Relaxed structures: BaFeP

Films of BaFeP with (100) faces were cut to different thicknesses. Each has the bulk's composition, and bare surfaces. Indices refer to the conventional cell of the ordered crystal (P4/nmm). The in-plane lattice was held at the bulk's, and all atoms relaxed.

The (100) surface of BaFeP (P4/nmm), 5.7 Å film, spin-polarized, relaxed in r2SCAN:
9
Lattice="3.8345 0 0 0 10.1017 0 0 0 16.802" pbc="T T F"
Ba 0 7.578 6.117
P 0 1.092 6.327
Fe 1.917 0.062 6.887
Ba 1.917 2.849 8.401
P 1.917 8.393 8.401
Fe 0 9.945 8.401
Fe 1.917 0.062 9.915
P 0 1.092 10.475
Ba 0 7.578 10.685

The (100) surface of BaFeP (P4/nmm), 5.7 Å film, spin-polarized, relaxed in PBEsol:
9
Lattice="3.8022 0 0 0 9.8376 0 0 0 16.802" pbc="T T F"
Ba 0 7.614 5.988
P 0 0.927 6.509
Fe 1.901 9.785 6.739
Ba 1.901 2.655 8.401
P 1.901 8.396 8.401
Fe 0 9.615 8.401
Fe 1.901 9.785 10.063
P 0 0.927 10.293
Ba 0 7.614 10.814

The (100) surface of BaFeP (P4/nmm), 9.5 Å film, relaxed in r2SCAN:
15
Lattice="3.8345 0 0 0 10.1017 0 0 0 20.6039" pbc="T T F"
Ba 0 7.856 6.038
P 0 0.901 6.431
Fe 1.917 10.091 6.698
Ba 1.917 2.763 8.152
Fe 0 10.021 8.448
P 1.917 8.884 8.48
P 0 1.074 10.302
Ba 0 7.091 10.302
Fe 1.917 10.07 10.302
P 1.917 8.884 12.124
Fe 0 10.021 12.156
Ba 1.917 2.763 12.452
Fe 1.917 10.091 13.906
P 0 0.901 14.173
Ba 0 7.856 14.566

The (100) surface of BaFeP (P4/nmm), 9.5 Å film, relaxed in PBEsol:
15
Lattice="3.8022 0 0 0 9.8376 0 0 0 20.6039" pbc="T T F"
Ba 0 7.671 6.036
P 0 0.926 6.464
Fe 1.901 9.819 6.713
Ba 1.901 2.705 8.184
P 1.901 8.598 8.489
Fe 0 9.744 8.458
P 0 1.075 10.302
Ba 0 6.873 10.302
Fe 1.901 9.794 10.302
P 1.901 8.598 12.115
Fe 0 9.744 12.146
Ba 1.901 2.705 12.42
Fe 1.901 9.819 13.891
P 0 0.926 14.14
Ba 0 7.671 14.568

The (100) surface of BaFeP (P4/nmm), 13.3 Å film, relaxed in r2SCAN:
21
Lattice="3.8345 0 0 0 10.1017 0 0 0 24.4059" pbc="T T F"
Ba 0 7.833 6.049
P 0 0.891 6.413
Fe 1.917 10.082 6.675
Ba 1.917 2.778 8.103
Fe 0 10.036 8.443
P 1.917 8.918 8.478
P 0 1.088 10.297
Ba 0 7.157 10.268
Fe 1.917 10.091 10.311
Ba 1.917 2.85 12.203
P 1.917 8.984 12.203
Fe 0 10.088 12.203
P 0 1.088 14.109
Ba 0 7.157 14.138
Fe 1.917 10.091 14.095
P 1.917 8.918 15.928
Fe 0 10.036 15.963
Ba 1.917 2.778 16.303
Fe 1.917 10.082 17.73
P 0 0.891 17.993
Ba 0 7.833 18.357

The (100) surface of BaFeP (P4/nmm), 13.3 Å film, relaxed in PBEsol:
21
Lattice="3.8022 0 0 0 9.8376 0 0 0 24.4059" pbc="T T F"
Ba 0 7.631 6.086
P 0 0.915 6.455
Fe 1.901 9.811 6.697
Ba 1.901 2.719 8.16
P 1.901 8.64 8.499
Fe 0 9.768 8.464
P 0 1.095 10.308
Ba 0 6.946 10.295
Fe 1.901 9.822 10.322
Ba 1.901 2.797 12.203
P 1.901 8.707 12.203
Fe 0 9.821 12.203
P 0 1.095 14.098
Ba 0 6.946 14.11
Fe 1.901 9.822 14.084
P 1.901 8.64 15.906
Fe 0 9.768 15.942
Ba 1.901 2.719 16.246
Fe 1.901 9.811 17.709
P 0 0.915 17.951
Ba 0 7.631 18.32

The (100) surface of BaFeP (P4/nmm), 17.1 Å film, relaxed in r2SCAN:
27
Lattice="3.8345 0 0 0 10.1017 0 0 0 28.2079" pbc="T T F"
Ba 0 7.835 6.033
P 0 0.882 6.395
Fe 1.917 10.075 6.67
Ba 1.917 2.771 8.072
Fe 0 10.028 8.432
P 1.917 8.909 8.471
P 0 1.088 10.281
Ba 0 7.158 10.256
Fe 1.917 10.095 10.299
Fe 0 0 12.196
Ba 1.917 2.858 12.163
P 1.917 9.006 12.199
Fe 1.917 0.007 14.104
P 0 1.101 14.104
Ba 0 7.25 14.104
Fe 0 0 16.012
Ba 1.917 2.858 16.045
P 1.917 9.006 16.009
P 0 1.088 17.927
Fe 1.917 10.095 17.909
Ba 0 7.158 17.952
P 1.917 8.909 19.737
Fe 0 10.028 19.776
Ba 1.917 2.771 20.135
Fe 1.917 10.075 21.538
P 0 0.882 21.812
Ba 0 7.835 22.175

The (100) surface of BaFeP (P4/nmm), 17.1 Å film, relaxed in PBEsol:
27
Lattice="3.8022 0 0 0 9.8376 0 0 0 28.2079" pbc="T T F"
Ba 0 7.632 6.084
P 0 0.907 6.453
Fe 1.901 9.805 6.704
Ba 1.901 2.715 8.147
P 1.901 8.633 8.505
Fe 0 9.763 8.467
P 0 1.097 10.305
Ba 0 6.947 10.3
Fe 1.901 9.827 10.322
Ba 1.901 2.805 12.186
P 1.901 8.729 12.21
Fe 0 9.835 12.208
Fe 1.901 0.002 14.104
P 0 1.106 14.104
Ba 0 7.033 14.104
Ba 1.901 2.805 16.022
P 1.901 8.729 15.998
Fe 0 9.835 16
P 0 1.097 17.903
Ba 0 6.947 17.907
Fe 1.901 9.827 17.886
P 1.901 8.633 19.703
Fe 0 9.763 19.741
Ba 1.901 2.715 20.061
Fe 1.901 9.805 21.504
P 0 0.907 21.755
Ba 0 7.632 22.124
